Relaxed structures: Ag6AsPO8

Biaxial strain was applied to Ag6AsPO8 in the (10-10) plane. Positive strain is tensile. The atoms and the rest of the lattice relaxed, so that the only stress is the imposed one.

Ag6AsPO8 (R3), -1.5% biaxial strain in the (10-10) plane, relaxed in r2SCAN (VASP):
16
Lattice="0.0035 -3.4288 5.0484 -4.2335 -3.4907 -2.5704 4.2301 -3.4907 -2.5648" pbc="T T T"
Ag 2.119 -3.42 -2.373
Ag -0.827 -5.227 -2.082
O 0.056 -2.949 -1.638
O -0.079 -8.077 -1.492
Ag -3.019 -3.454 -0.813
P 0.012 -7.576 -0.033
O -0.033 -6.009 -0.041
As -0.014 -2.413 -0.026
O 0.045 -0.688 -0.027
Ag 2.169 -5.204 0.184
O 1.349 -8.025 0.602
O -1.481 -2.884 0.701
O -1.18 -8.098 0.8
O 1.312 -2.986 0.876
Ag -1.275 -5.186 1.709
Ag 0.848 -3.38 3.022

Ag6AsPO8 (R3), -1.5% biaxial strain in the (10-10) plane, relaxed in PBEsol (VASP):
16
Lattice="0.0053 -3.4685 4.9815 -4.1768 -3.5172 -2.5287 4.1715 -3.5173 -2.5199" pbc="T T T"
Ag 2.102 -3.49 -2.261
Ag -0.761 -5.276 -2.039
O 0.087 -2.953 -1.652
O -0.132 -8.142 -1.491
Ag -2.946 -3.496 -0.835
P 0.012 -7.649 -0.024
O -0.015 -6.059 -0.036
As -0.014 -2.423 -0.022
O 0.029 -0.669 -0.026
Ag 2.104 -5.282 0.266
O 1.376 -8.105 0.568
O -1.505 -2.901 0.686
O -1.166 -8.148 0.856
O 1.316 -2.978 0.912
Ag -1.276 -5.242 1.636
Ag 0.789 -3.441 2.976

Ag6AsPO8 (R3), -3% biaxial strain in the (10-10) plane, relaxed in r2SCAN (VASP):
16
Lattice="-0.0007 -3.3202 5.1286 -4.1669 -3.4663 -2.6664 4.1678 -3.4662 -2.6671" pbc="T T T"
Ag -0.852 -5.174 -2.143
O 0.003 -2.979 -1.629
O 0.002 -8.008 -1.505
Ag -3.039 -3.461 -0.784
Ag 2.191 -4.875 -0.244
P 0.007 -7.492 -0.056
O -0.174 -5.949 -0.05
As -0.008 -2.41 -0.035
O 0.183 -0.708 -0.015
O 1.355 -7.853 0.628
O -1.156 -8.14 0.747
O -1.488 -2.803 0.732
O 1.271 -3.102 0.871
Ag -1.224 -5.091 1.778
Ag 2.073 -6.455 2.276
Ag 0.859 -3.258 3.072

Ag6AsPO8 (R3), -3% biaxial strain in the (10-10) plane, relaxed in HSE06 (VASP) (doubtful):
16
Lattice="0 -3.3735 5.1878 -4.205 -3.4558 -2.6552 4.2051 -3.4558 -2.6548" pbc="T T T"
Ag -0.939 -5.122 -2.098
O 0.017 -2.977 -1.608
O -0.015 -8.035 -1.481
Ag -3.108 -3.399 -0.748
Ag 2.177 -4.966 -0.13
P 0.005 -7.524 -0.03
O -0.162 -5.983 -0.021
As -0.005 -2.415 -0.016
O 0.167 -0.721 -0.005
O 1.353 -7.893 0.637
O -1.477 -2.822 0.734
O -1.152 -8.158 0.781
O 1.271 -3.084 0.889
Ag -1.169 -5.087 1.843
Ag 2.092 -6.58 2.407
Ag 0.944 -3.278 3.149

Ag6AsPO8 (R3), -4.5% biaxial strain in the (10-10) plane, relaxed in r2SCAN (VASP):
16
Lattice="0.0028 -3.2062 5.1935 -4.104 -3.4442 -2.7664 4.1018 -3.4441 -2.7609" pbc="T T T"
Ag -0.846 -5.109 -2.269
O 0.007 -2.939 -1.669
O -0.01 -7.883 -1.583
Ag -3.029 -3.456 -0.854
Ag 2.217 -4.855 -0.292
P 0 -7.365 -0.135
O -0.217 -5.826 -0.134
As -0.009 -2.378 -0.073
O 0.234 -0.682 -0.045
O 1.365 -7.692 0.529
O -1.139 -8.037 0.681
O -1.516 -2.718 0.668
O 1.231 -3.111 0.852
Ag -1.159 -4.983 1.762
Ag 2.025 -6.365 2.262
Ag 0.854 -3.096 3.071

Ag6AsPO8 (R3), -4.5% biaxial strain in the (10-10) plane, relaxed in PBEsol (VASP) (doubtful: this method may have relaxed the cell to another structure than the given one):
16
Lattice="0.0142 -3.2552 5.1253 -4.0541 -3.4641 -2.7193 4.0399 -3.4641 -2.6959" pbc="T T T"
Ag 2.015 -3.347 -2.577
Ag -0.774 -5.176 -2.214
O 0.013 -2.914 -1.728
O -0.057 -7.942 -1.539
Ag -2.977 -3.492 -0.917
P 0.023 -7.395 -0.09
O -0.113 -5.825 -0.134
Ag 2.237 -5.054 -0.097
As -0.033 -2.384 -0.101
O 0.152 -0.649 -0.087
O 1.41 -7.762 0.524
O -1.568 -2.747 0.605
O -1.132 -7.969 0.784
O 1.232 -3.083 0.837
Ag -1.214 -5.029 1.644
Ag 0.786 -3.166 2.986

Ag6AsPO8 (R3), -4.5% biaxial strain in the (10-10) plane, relaxed in HSE06 (VASP) (doubtful):
16
Lattice="0.0002 -3.284 5.2653 -4.1397 -3.4198 -2.7362 4.1403 -3.4198 -2.7349" pbc="T T T"
Ag -0.916 -5.073 -2.2
O 0.014 -2.939 -1.629
O -0.018 -7.911 -1.522
Ag -3.074 -3.386 -0.807
Ag 2.189 -4.901 -0.192
P 0.005 -7.395 -0.074
O -0.219 -5.863 -0.069
As -0.011 -2.382 -0.036
O 0.222 -0.696 -0.021
O 1.376 -7.712 0.573
O -1.51 -2.729 0.692
O -1.114 -8.065 0.761
O 1.223 -3.092 0.896
Ag -1.132 -5.001 1.843
Ag 2.042 -6.459 2.39
Ag 0.93 -3.181 3.167

Ag6AsPO8 (R3), -4.5% biaxial strain in the (10-10) plane, other dimensions held, relaxed in r2SCAN (VASP):
16
Lattice="0 -3.3644 4.9609 -4.1029 -3.3644 -2.4804 4.1029 -3.3644 -2.4804" pbc="T T T"
Ag 2.117 -3.232 -2.164
Ag -0.801 -5.18 -2.071
O -0.017 -2.961 -1.645
O 0.058 -7.772 -1.364
Ag -2.902 -3.399 -0.862
As -0.053 -2.406 -0.053
O 0.047 -0.693 -0.093
O 0.02 -5.702 0.043
P 0.035 -7.253 0.085
Ag 2.237 -5.09 0.262
O -1.507 -2.821 0.706
O -1.228 -7.734 0.819
O 1.295 -7.738 0.821
O 1.278 -2.957 0.838
Ag -1.31 -5.039 1.76
Ag 0.731 -3.302 2.917

Ag6AsPO8 (R3), -4.5% biaxial strain in the (10-10) plane, other dimensions held, relaxed in PBEsol (VASP):
16
Lattice="0 -3.3945 4.8933 -4.047 -3.3945 -2.4467 4.047 -3.3945 -2.4467" pbc="T T T"
Ag 1.898 -3.413 -2.198
Ag -0.607 -5.068 -1.95
O -0.098 -2.773 -1.617
O -0.078 -8.037 -1.441
Ag -2.805 -3.464 -0.683
P 0.032 -7.532 0.016
O -0.023 -5.955 -0.031
As -0.035 -2.226 0.004
O 0.022 -0.499 -0.029
Ag 1.922 -5.04 0.406
O 1.379 -7.956 0.64
O 1.372 -2.768 0.814
O -1.155 -8.016 0.88
O -1.442 -2.707 0.854
Ag -1.232 -5.026 1.508
Ag 0.848 -3.454 2.826

Ag6AsPO8 (R3), -4.5% biaxial strain in the (10-10) plane, other dimensions held, relaxed in HSE06 (VASP) (doubtful):
16
Lattice="0 -3.3756 5.0058 -4.14 -3.3756 -2.5029 4.14 -3.3756 -2.5029" pbc="T T T"
Ag -0.93 -5.051 -1.969
O -0.008 -2.947 -1.606
O 0.018 -7.884 -1.39
Ag -3.059 -3.334 -0.714
O -0.023 -5.835 0.041
As -0.022 -2.392 -0.021
O 0.063 -0.7 -0.036
P 0.018 -7.375 0.056
Ag 2.175 -4.971 0.058
O -1.445 -2.869 0.748
O -1.214 -7.9 0.809
O 1.291 -7.855 0.768
O 1.301 -2.976 0.848
Ag -1.16 -4.994 1.83
Ag 2.081 -6.563 2.545
Ag 0.915 -3.252 3.038
